Relaxed structures: Mg5ZnO6

A uniaxial stress strained Mg5ZnO6 along [001]. Positive strain is tensile. Indices refer to the conventional cell of the ordered crystal (P2/m). On the cubic axes of the simpler crystal in which Mg and Zn aren't told apart, [001] is of the type <111>. The atoms and the rest of the lattice relaxed, so that the only stress is the imposed one.

Mg5ZnO6 (P2/m), -1.2% uniaxial strain along [001], relaxed in PBE (VASP):
{"group": "P2/m", "cell": {"a": 5.23, "b": 3.022, "c": 7.292, "beta": 90.01}, "sites": [["Mg", "1e", 0.5, 0.5, 0], ["Mg", "2m", 0.3328, 0, 0.6643], ["Mg", "2n", 0.1661, 0.5, 0.3321], ["O", "1c", 0, 0, 0.5], ["O", "1h", 0.5, 0.5, 0.5], ["O", "2m", 0.3379, 0, 0.1688], ["O", "2n", 0.171, 0.5, 0.8285], ["Zn", "1a", 0, 0, 0]]}

Mg5ZnO6 (P2/m), -2.4% uniaxial strain along [001], relaxed in PBE (VASP):
{"group": "P2/m", "cell": {"a": 5.243, "b": 3.029, "c": 7.204, "beta": 90.01}, "sites": [["Mg", "1e", 0.5, 0.5, 0], ["Mg", "2m", 0.3328, 0, 0.6643], ["Mg", "2n", 0.1661, 0.5, 0.332], ["O", "1c", 0, 0, 0.5], ["O", "1h", 0.5, 0.5, 0.5], ["O", "2m", 0.338, 0, 0.1688], ["O", "2n", 0.1711, 0.5, 0.8287], ["Zn", "1a", 0, 0, 0]]}

Mg5ZnO6 (P2/m), -3.6% uniaxial strain along [001], relaxed in PBE (VASP):
{"group": "P2/m", "cell": {"a": 5.257, "b": 3.037, "c": 7.115, "beta": 90.0}, "sites": [["Mg", "1e", 0.5, 0.5, 0], ["Mg", "2m", 0.3327, 0, 0.6643], ["Mg", "2n", 0.166, 0.5, 0.3319], ["O", "1c", 0, 0, 0.5], ["O", "1h", 0.5, 0.5, 0.5], ["O", "2m", 0.3382, 0, 0.1688], ["O", "2n", 0.1712, 0.5, 0.8289], ["Zn", "1a", 0, 0, 0]]}

Mg5ZnO6 (P2/m), -3.6% uniaxial strain along [001], relaxed in PBE+D3 (CP2K):
{"group": "P2/m", "cell": {"a": 5.264, "b": 3.04, "c": 7.125, "beta": 90.04}, "sites": [["Mg", "1e", 0.5, 0.5, 0], ["Mg", "2m", 0.3332, 0, 0.3337], ["Mg", "2n", 0.1666, 0.5, 0.667], ["O", "1c", 0, 0, 0.5], ["O", "1h", 0.5, 0.5, 0.5], ["O", "2m", 0.3379, 0, 0.8314], ["O", "2n", 0.1705, 0.5, 0.1703], ["Zn", "1a", 0, 0, 0]]}

Mg5ZnO6 (P2/m), -3.6% uniaxial strain along [001], other dimensions held, relaxed in PBE (VASP):
{"group": "P2/m", "cell": {"a": 5.219, "b": 3.016, "c": 7.115, "beta": 90.01}, "sites": [["Mg", "1e", 0.5, 0.5, 0], ["Mg", "2m", 0.3328, 0, 0.6643], ["Mg", "2n", 0.1661, 0.5, 0.332], ["O", "1c", 0, 0, 0.5], ["O", "1h", 0.5, 0.5, 0.5], ["O", "2m", 0.3382, 0, 0.1689], ["O", "2n", 0.1713, 0.5, 0.8287], ["Zn", "1a", 0, 0, 0]]}

Mg5ZnO6 (P2/m), -3.6% uniaxial strain along [001], other dimensions held, relaxed in PBE+D3 (CP2K):
{"group": "P2/m", "cell": {"a": 5.226, "b": 3.02, "c": 7.125, "beta": 90.01}, "sites": [["Mg", "1e", 0.5, 0.5, 0], ["Mg", "2m", 0.3336, 0, 0.6662], ["Mg", "2n", 0.1636, 0.5, 0.333], ["O", "1c", 0, 0, 0.5], ["O", "1h", 0.5, 0.5, 0.5], ["O", "2m", 0.3368, 0, 0.1685], ["O", "2n", 0.1714, 0.5, 0.8294], ["Zn", "1a", 0, 0, 0]]}
